Relaxed structures: YSc3Al3N7

One point defect at a time was put into YSc3Al3N7: N vacancy (site 4 of 7); Al vacancy (site 3 of 3). The perfect cell has 42 atoms. Its lattice was held, and the atoms relaxed.

YSc3Al3N7 (Cm), relaxed in r2SCAN (VASP):
{"group": "Cm", "cell": {"a": 10.26, "b": 3.084, "c": 9.502, "beta": 96.4}, "sites": [["Al", "2a", 0.1511, 0, 0.5644], ["Al", "2a", 0.2078, 0.5, 0.8692], ["Al", "2a", 0.356, 0.5, 0.4242], ["N", "2a", 0.0017, 0.5, 0.4926], ["N", "2a", 0.0912, 0, 0.7912], ["N", "2a", 0.1415, 0.5, 0.0683], ["N", "2a", 0.2239, 0, 0.3659], ["N", "2a", 0.2712, 0.5, 0.6191], ["N", "2a", 0.3462, 0, 0.9305], ["N", "2a", 0.4278, 0.5, 0.2219], ["Sc", "2a", 0.0736, 0.5, 0.2942], ["Sc", "2a", 0.2843, 0, 0.1474], ["Sc", "2a", 0.4963, 0.5, 0.0035], ["Y", "2a", 0.4273, 0, 0.7077]]}

YSc3Al3N7 (Cm), relaxed in PBEsol (Quantum ESPRESSO):
{"group": "Cm", "cell": {"a": 10.208, "b": 3.074, "c": 9.433, "beta": 96.47}, "sites": [["Al", "2a", 0.1487, 0, 0.5656], ["Al", "2a", 0.2088, 0.5, 0.8673], ["Al", "2a", 0.3571, 0.5, 0.4234], ["N", "2a", 0.001, 0.5, 0.492], ["N", "2a", 0.0898, 0, 0.7907], ["N", "2a", 0.1419, 0.5, 0.0696], ["N", "2a", 0.2233, 0, 0.365], ["N", "2a", 0.2702, 0.5, 0.6223], ["N", "2a", 0.3477, 0, 0.9315], ["N", "2a", 0.4286, 0.5, 0.2206], ["Sc", "2a", 0.0747, 0.5, 0.293], ["Sc", "2a", 0.2848, 0, 0.1469], ["Sc", "2a", 0.4969, 0.5, 0.004], ["Y", "2a", 0.4264, 0, 0.7082]]}

A neutral N vacancy (site 4 of 7) in YSc3Al3N7 (Cm), 42-atom cell, relaxed in r2SCAN (VASP):
41
Lattice="-5.1297 -4.6261 0.0348 -5.1297 4.6261 0.0348 0.9953 0 -9.4499" pbc="T T T"
N -2.616 -3.087 -8.761
N -2.616 3.087 -8.761
Al -6.372 0 -8.19
Al -1.227 -1.631 -8.141
Al -1.227 1.631 -8.141
N -5.24 -1.523 -7.453
N -0.203 0 -7.459
N -5.24 1.523 -7.453
Y -3.658 -3.088 -6.657
Y -3.658 3.088 -6.657
Y -3.674 0 -6.643
N -2.146 -1.547 -5.87
N -2.146 1.547 -5.87
N -7.287 0 -5.791
Al -0.979 0 -5.356
Al -6.111 -1.534 -5.252
Al -6.111 1.534 -5.252
N -4.667 -3.059 -4.63
N -4.664 0 -4.633
N -4.667 3.059 -4.63
Al -3.244 -1.552 -3.971
Al -3.244 1.552 -3.971
Al -8.346 0 -3.935
N -1.958 0 -3.456
N -7.078 -1.546 -3.421
N -7.078 1.546 -3.421
Sc -5.592 -3.088 -2.744
Sc -5.591 0 -2.701
Sc -5.592 3.088 -2.744
N -4.176 -1.543 -2.065
N -4.176 1.543 -2.065
N -9.306 0 -2.048
Sc -2.761 0 -1.407
Sc -7.91 -1.541 -1.339
Sc -7.91 1.541 -1.339
N -6.537 -3.096 -0.58
N -6.499 0 -0.6
N -6.537 3.096 -0.58
Sc -5.125 -1.598 -0.026
Sc -10.235 0 0.03
Sc -5.125 1.598 -0.026

A neutral N vacancy (site 4 of 7) in YSc3Al3N7 (Cm), 42-atom cell, relaxed in PBEsol (Quantum ESPRESSO):
41
Lattice="-5.1037 -4.6117 0.0372 -5.1037 4.6117 0.0372 0.995 0 -9.3801" pbc="T T T"
N -2.616 -3.074 -8.707
N -2.616 3.074 -8.707
Al -1.233 -1.61 -8.064
Al -6.353 0 -8.1
Al -1.233 1.61 -8.064
N -5.2 -1.521 -7.386
N -0.169 0 -7.403
N -5.2 1.521 -7.386
Y -3.629 -3.079 -6.613
Y -3.642 0 -6.593
Y -3.629 3.079 -6.613
N -2.117 -1.539 -5.857
N -2.117 1.539 -5.857
N -7.229 0 -5.785
Al -0.944 0 -5.317
Al -6.054 -1.531 -5.23
Al -6.054 1.531 -5.23
N -4.634 -3.058 -4.586
N -4.625 0 -4.589
N -4.634 3.058 -4.586
Al -3.236 -1.547 -3.929
Al -8.318 0 -3.896
Al -3.236 1.547 -3.929
N -7.035 -1.541 -3.387
N -1.941 0 -3.416
N -7.035 1.541 -3.387
Sc -5.572 -3.077 -2.709
Sc -5.574 0 -2.668
Sc -5.572 3.077 -2.709
N -4.164 -1.537 -2.032
N -9.267 0 -2.014
N -4.164 1.537 -2.032
Sc -2.752 0 -1.393
Sc -7.876 -1.535 -1.321
Sc -7.876 1.535 -1.321
N -6.505 -3.086 -0.587
N -6.468 0 -0.6
N -6.505 3.086 -0.587
Sc -5.113 -1.598 -0.024
Sc -10.184 0 0.029
Sc -5.113 1.598 -0.024

A neutral Al vacancy (site 3 of 3) in YSc3Al3N7 (Cm), 42-atom cell, spin-polarized, relaxed in r2SCAN (VASP):
41
Lattice="-5.1297 -4.6261 0.0348 -5.1297 4.6261 0.0348 0.9953 0 -9.4499" pbc="T T T"
Sc -4.11 -1.548 -9.411
Sc -4.11 1.548 -9.411
N -2.624 -3.102 -8.754
N -2.624 3.102 -8.754
N -2.641 0 -8.746
Al -1.31 -1.585 -8.119
Al -6.373 0 -8.147
Al -1.31 1.585 -8.119
N -0.103 0 -7.651
N -5.188 -1.476 -7.469
N -5.188 1.476 -7.469
Y -3.813 -3.129 -6.622
Y -3.502 0 -6.576
Y -3.813 3.129 -6.622
N -2.018 -1.735 -6.187
N -2.018 1.735 -6.187
N -7.309 0 -5.775
Al -6.058 -1.491 -5.279
Al -6.058 1.491 -5.279
N -4.545 -2.784 -4.571
N -4.683 0 -4.601
N -4.545 2.784 -4.571
Al -8.309 0 -3.921
Al -3.333 -1.501 -3.813
Al -3.333 1.501 -3.813
N -7.078 -1.554 -3.404
N -2.087 0 -3.391
N -7.078 1.554 -3.404
Sc -5.646 -3.115 -2.839
Sc -5.646 3.115 -2.839
Sc -5.624 0 -2.676
N -9.308 0 -2.109
N -4.202 -1.536 -2.003
N -4.202 1.536 -2.003
Sc -7.915 -1.553 -1.315
Sc -2.788 0 -1.291
Sc -7.915 1.553 -1.315
N -6.524 -3.073 -0.632
N -6.531 0 -0.615
N -6.524 3.073 -0.632
Sc -10.232 0 0

A neutral Al vacancy (site 3 of 3) in YSc3Al3N7 (Cm), 42-atom cell, spin-polarized, relaxed in PBEsol (Quantum ESPRESSO):
41
Lattice="-5.1037 -4.6117 0.0372 -5.1037 4.6117 0.0372 0.995 0 -9.3801" pbc="T T T"
N -2.626 -3.091 -8.7
N -2.639 0 -8.69
N -2.626 3.091 -8.7
Al -1.322 -1.587 -8.044
Al -6.366 0 -8.04
Al -1.322 1.587 -8.044
N -0.103 0 -7.619
N -5.168 -1.477 -7.387
N -5.168 1.477 -7.387
Y -3.786 -3.117 -6.578
Y -3.786 3.117 -6.578
Y -3.444 0 -6.516
N -2.043 -1.724 -6.108
N -2.043 1.724 -6.108
N -7.254 0 -5.781
Al -6.019 -1.501 -5.268
Al -6.019 1.501 -5.268
N -4.635 0 -4.568
N -4.496 -2.827 -4.516
N -4.496 2.827 -4.516
Al -8.313 0 -3.901
Al -3.276 -1.503 -3.818
Al -3.276 1.503 -3.818
N -7.022 -1.544 -3.368
N -7.022 1.544 -3.368
N -2.042 0 -3.345
Sc -5.614 -3.098 -2.795
Sc -5.614 3.098 -2.795
Sc -5.592 0 -2.668
N -9.266 0 -2.057
N -4.177 -1.53 -1.977
N -4.177 1.53 -1.977
Sc -7.874 -1.546 -1.304
Sc -2.779 0 -1.287
Sc -7.874 1.546 -1.304
N -6.49 -3.06 -0.634
N -6.497 0 -0.612
N -6.49 3.06 -0.634
Sc -5.088 -1.539 0.036
Sc -10.175 0 -0.008
Sc -5.088 1.539 0.036
